Relaxed structures: Mo3S3SeTe2

Sheets with different numbers of (001) layers were taken from layered Mo3S3SeTe2, stacked as in the bulk. Indices refer to the conventional cell of the ordered crystal (Cm). Each sheet stands free in vacuum, and its atoms and in-plane lattice relaxed.

A sheet of Mo3S3SeTe2 (Cm), 1 layer, relaxed in HSE06+D3 (VASP):
9
Lattice="5.6531 -0.0051 0 -2.8221 4.8983 0 0 0 16.6992" pbc="T T F"
Se 0 0 6.541
S 2.828 1.629 6.791
S 0.003 3.264 6.791
Mo 1.861 -0.002 8.252
Mo -0.929 1.612 8.252
Mo 1.899 3.283 8.252
S 0 0 9.728
Te 2.828 1.629 10.158
Te 0.003 3.264 10.158

A sheet of Mo3S3SeTe2 (Cm), 1 layer, relaxed in rVV10 (our DFT code):
9
Lattice="5.7991 -0.0053 0 -2.895 5.0248 0 0 0 16.6992" pbc="T T F"
Se 0 0 6.497
S 2.901 1.671 6.769
S 0.003 3.348 6.769
Mo 1.909 -0.002 8.248
Mo -0.953 1.654 8.248
Mo 1.948 3.367 8.248
S 0 0 9.742
Te 2.901 1.671 10.201
Te 0.003 3.348 10.201

A sheet of Mo3S3SeTe2 (Cm), 1 layer, relaxed in r2SCAN+D3(BJ) (our DFT code):
9
Lattice="5.7195 -0.0052 0 -2.8552 4.9558 0 0 0 16.6992" pbc="T T F"
Se 0 0 6.532
S 2.861 1.648 6.79
S 0.003 3.302 6.79
Mo 1.882 -0.002 8.251
Mo -0.94 1.63 8.251
Mo 1.922 3.322 8.251
S 0 0 9.726
Te 2.861 1.648 10.166
Te 0.003 3.302 10.166

A sheet of Mo3S3SeTe2 (Cm), 2 layers, relaxed in HSE06+D3 (VASP):
18
Lattice="5.6513 -0.004 0 -2.8202 4.8973 0 0 0 23.3904" pbc="T T F"
Se 2.829 4.889 6.499
S 2.825 1.627 6.751
S 0.002 3.26 6.751
Mo 4.723 1.603 8.21
Mo 1.898 3.281 8.212
Mo -0.964 4.893 8.21
S 2.829 4.89 9.692
Te 2.829 1.625 10.113
Te -0.001 3.262 10.113
Se 0.822 1.422 13.274
S 3.653 3.061 13.524
S 0.833 4.692 13.524
Mo 2.687 1.427 14.982
Mo -0.102 3.04 14.982
Mo 2.725 4.71 14.989
S 0.827 1.429 16.459
Te 3.655 3.055 16.89
Te 0.827 4.691 16.89

A sheet of Mo3S3SeTe2 (Cm), 2 layers, relaxed in rVV10 (our DFT code):
18
Lattice="5.8027 -0.0033 0 -2.895 5.0289 0 0 0 23.3904" pbc="T T F"
Se 2.904 5.019 6.468
S 2.901 1.67 6.742
S 0.002 3.347 6.742
Mo 4.85 1.645 8.219
Mo 1.949 3.369 8.223
Mo -0.992 5.024 8.219
S 2.905 5.021 9.721
Te 2.908 1.667 10.168
Te -0.004 3.351 10.168
Se 0.843 1.457 13.216
S 3.752 3.147 13.488
S 0.859 4.821 13.488
Mo 2.76 1.467 14.965
Mo -0.104 3.124 14.965
Mo 2.799 4.838 14.976
S 0.851 1.47 16.46
Te 3.755 3.139 16.92
Te 0.85 4.82 16.92

A sheet of Mo3S3SeTe2 (Cm), 2 layers, relaxed in r2SCAN+D3(BJ) (our DFT code):
18
Lattice="5.7178 -0.0033 0 -2.8527 4.9553 0 0 0 23.3904" pbc="T T F"
Se 2.86 4.944 6.52
S 2.857 1.644 6.779
S 0.001 3.296 6.779
Mo 4.778 1.618 8.238
Mo 1.92 3.318 8.241
Mo -0.978 4.948 8.238
S 2.861 4.945 9.721
Te 2.863 1.64 10.149
Te -0.005 3.299 10.149
Se 0.833 1.439 13.238
S 3.698 3.103 13.493
S 0.847 4.752 13.493
Mo 2.72 1.448 14.951
Mo -0.101 3.08 14.951
Mo 2.76 4.77 14.961
S 0.839 1.45 16.428
Te 3.701 3.095 16.869
Te 0.839 4.751 16.869
